Relaxed structures: W2Se3Te

In W2Se3Te, one W atom in 8 (next to 6 Se) was replaced by Cr, Nb or Mo. All runs used one cell of 24 atoms, in which the atoms and the lattice relaxed.

Cr substituting for W (next to 6 Se) in W2Se3Te (P3m1), 1 in 8, relaxed in rev-vdW-DF2 (VASP) (doubtful):
{"group": "P3m1", "cell": {"a": 6.703, "c": 13.295}, "sites": [["Cr", "1a", 0, 0, 0.7459], ["Se", "1a", 0, 0, 0.3852], ["Se", "1b", "1/3", "2/3", 0.6198], ["Se", "1b", "1/3", "2/3", 0.8712], ["Se", "3d", 0.3238, 0.1619, 0.6236], ["Se", "3d", 0.3241, 0.162, 0.8676], ["Se", "3d", 0.5001, 0.0002, 0.3854], ["Te", "1a", 0, 0, 0.1173], ["Te", "3d", 0.5, 0.0001, 0.117], ["W", "1b", "1/3", "2/3", 0.2608], ["W", "3d", 0.0006, 0.5003, 0.7456], ["W", "3d", 0.3334, 0.1667, 0.2607]]}

Nb substituting for W (next to 6 Se) in W2Se3Te (P3m1), 1 in 8, relaxed in rev-vdW-DF2 (VASP):
{"group": "P3m1", "cell": {"a": 6.77, "c": 13.196}, "sites": [["Nb", "1a", 0, 0, 0.745], ["Se", "1a", 0, 0, 0.3855], ["Se", "1b", "1/3", "2/3", 0.6212], ["Se", "1b", "1/3", "2/3", 0.8694], ["Se", "3d", 0.3375, 0.1687, 0.619], ["Se", "3d", 0.3377, 0.1689, 0.8718], ["Se", "3d", 0.5001, 0.0002, 0.3855], ["Te", "1a", 0, 0, 0.1174], ["Te", "3d", 0.0001, 0.5001, 0.1174], ["W", "1b", "1/3", "2/3", 0.2616], ["W", "3d", 0.3334, 0.1667, 0.2614], ["W", "3d", 0.5011, 0.0023, 0.7449]]}

Mo substituting for W (next to 6 Se) in W2Se3Te (P3m1), 1 in 8, relaxed in rev-vdW-DF2 (VASP):
{"group": "P3m1", "cell": {"a": 6.721, "c": 13.353}, "sites": [["Mo", "1a", 0, 0, 0.7459], ["Se", "1a", 0, 0, 0.3844], ["Se", "1b", "1/3", "2/3", 0.6212], ["Se", "1b", "1/3", "2/3", 0.8702], ["Se", "3d", 0.3333, 0.1667, 0.621], ["Se", "3d", 0.3334, 0.1667, 0.8705], ["Se", "3d", 0.5, 0, 0.3844], ["Te", "1a", 0, 0, 0.1177], ["Te", "3d", 0, 0.5, 0.1177], ["W", "1b", "1/3", "2/3", 0.2605], ["W", "3d", 0.3333, 0.1667, 0.2605], ["W", "3d", 0.5006, 0.0012, 0.7458]]}
